Relaxed structures: HgZn3S3Se

In HgZn3S3Se, every Zn atom was replaced by Be, Mg or Cd. Each began in the structure of HgZn3S3Se, and the atoms and the lattice relaxed within its symmetry.

HgZn3S3Se (P3m1), relaxed in PBE:
{"group": "P3m1", "cell": {"a": 3.981, "c": 13.155}, "sites": [["Hg", "1a", 0, 0, 0.0033], ["S", "1a", 0, 0, 0.1974], ["S", "1a", 0, 0, 0.6864], ["S", "1c", "2/3", "1/3", 0.9202], ["Se", "1b", "1/3", "2/3", 0.4409], ["Zn", "1a", 0, 0, 0.508], ["Zn", "1b", "1/3", "2/3", 0.2522], ["Zn", "1c", "2/3", "1/3", 0.7416]]}

HgMg3S3Se (P3m1), relaxed in PBE:
{"group": "P3m1", "cell": {"a": 4.138, "c": 13.462}, "sites": [["Hg", "1a", 0, 0, 0.0006], ["Mg", "1a", 0, 0, 0.5069], ["Mg", "1b", "1/3", "2/3", 0.2454], ["Mg", "1c", "2/3", "1/3", 0.7462], ["S", "1a", 0, 0, 0.1925], ["S", "1a", 0, 0, 0.6903], ["S", "1c", "2/3", "1/3", 0.9298], ["Se", "1b", "1/3", "2/3", 0.4383]]}

HgCd3S3Se (P3m1), relaxed in PBE:
{"group": "P3m1", "cell": {"a": 4.25, "c": 13.882}, "sites": [["Cd", "1a", 0, 0, 0.5078], ["Cd", "1b", "1/3", "2/3", 0.2429], ["Cd", "1c", "2/3", "1/3", 0.751], ["Hg", "1a", 0, 0, 0.998], ["S", "1a", 0, 0, 0.185], ["S", "1a", 0, 0, 0.6926], ["S", "1c", "2/3", "1/3", 0.9364], ["Se", "1b", "1/3", "2/3", 0.4364]]}

HgCd3S3Se (P3m1), held on the lattice of HgZn3S3Se, relaxed in PBE:
{"group": "P3m1", "cell": {"a": 3.981, "c": 13.155}, "sites": [["Cd", "1a", 0, 0, 0.51], ["Cd", "1b", "1/3", "2/3", 0.2428], ["Cd", "1c", "2/3", "1/3", 0.7513], ["Hg", "1a", 0, 0, 0.999], ["S", "1a", 0, 0, 0.1845], ["S", "1a", 0, 0, 0.693], ["S", "1c", "2/3", "1/3", 0.9355], ["Se", "1b", "1/3", "2/3", 0.434]]}
